Orthorhombic WMo3C4 from first principles

The starting structure is that of MoC (P-6m2), with 1/4 of the Mo replaced by W in one ordered arrangement.

We optimised the atoms and lattice with plane-wave r2SCAN in our DFT code, keeping the symmetry. We then ran the hybrid HSE06 (our DFT code) on the result. For comparison we relaxed it with PBEsol (our DFT code).

Computing times, on virtual CPUs of a shared AMD EPYC server
Method | k-points | One run
r2SCAN (our DFT code) | 11×3×6 | 94 s on 1 CPU
r2SCAN (VASP) | 11×3×6 | not given
PBEsol (our DFT code) | 11×3×6 | 72 s on 1 CPU
r2SCAN+SOC (our DFT code) | 11×3×6 | 1.9 min on 2 CPUs
HSE06 (our DFT code) | 10×3×6 | 96 s on 6 CPUs
HISS (our DFT code) | 10×3×6 | 90 s on 6 CPUs
PBEsol+DMFT (w2dynamics) | 12×8×4 | not given
One run is the wall time to compute the 16-atom cell from scratch, at fixed geometry with those k-points, plus any analysis of its bands, orbitals and charges, which differs between methods. DMFT's k-points and times are for primitive cells, which can have fewer atoms, and one run covers its bands and all the iterations of its loop.

The formation energy's elemental references include diamond-cubic C. HSE06 tends to make a metal's bands too wide and its moments too large, so a GGA is often nearer to measurement. The density of states is a broadened average over interpolated bands, and can be 20% or more from the value at the Fermi level itself.

Formation energy (eV/atom): r2SCAN gives −0.221, PBEsol gives −0.233
Volume per atom (Å³): r2SCAN gives 10.36, PBEsol gives 10.19
Bulk modulus (GPa): PBEsol gives 382
Density of states within 0.4 eV of E_F (states/eV per atom): r2SCAN gives 0.20, HSE06 gives 0.15, PBEsol gives 0.21
Shear modulus (GPa): PBEsol gives 271
Debye temperature from elasticity (K): PBEsol gives 768

It has no band gap in r2SCAN. It has none in HSE06 or HISS either. Dynamical mean-field theory (PBEsol+DMFT in w2dynamics; U = 3.2 eV and J = 0.53 eV on Mo d) describes the paramagnet at 600 K. Such results depend on U and J. The paramagnet is a Fermi liquid. It has a mass enhancement of 1.0 and no large unscreened d moment.

At 0 K, PBEsol finds no imaginary vibration at the zone centre.

The crystal is orthorhombic (Pmn21). Its primitive cell in POSCAR format:
WMo3C4
1.0
2.9108 0 0
0 11.2926 0
0 0 5.0429
C Mo W
8 6 2
Direct
0.5 0.7496 0.1679
0.5 0.5002 0.1667
0.5 0.2499 0.1653
0.5 0.0002 0.1667
0 0.7501 0.6653
0 0.4998 0.6667
0 0.2504 0.6679
0 0.9998 0.6667
0 0.8746 0.001
0 0.6249 0.9999
0 0.3754 0.0002
0.5 0.6246 0.5002
0.5 0.3751 0.4999
0.5 0.1254 0.501
0 0.1251 0.999
0.5 0.8749 0.499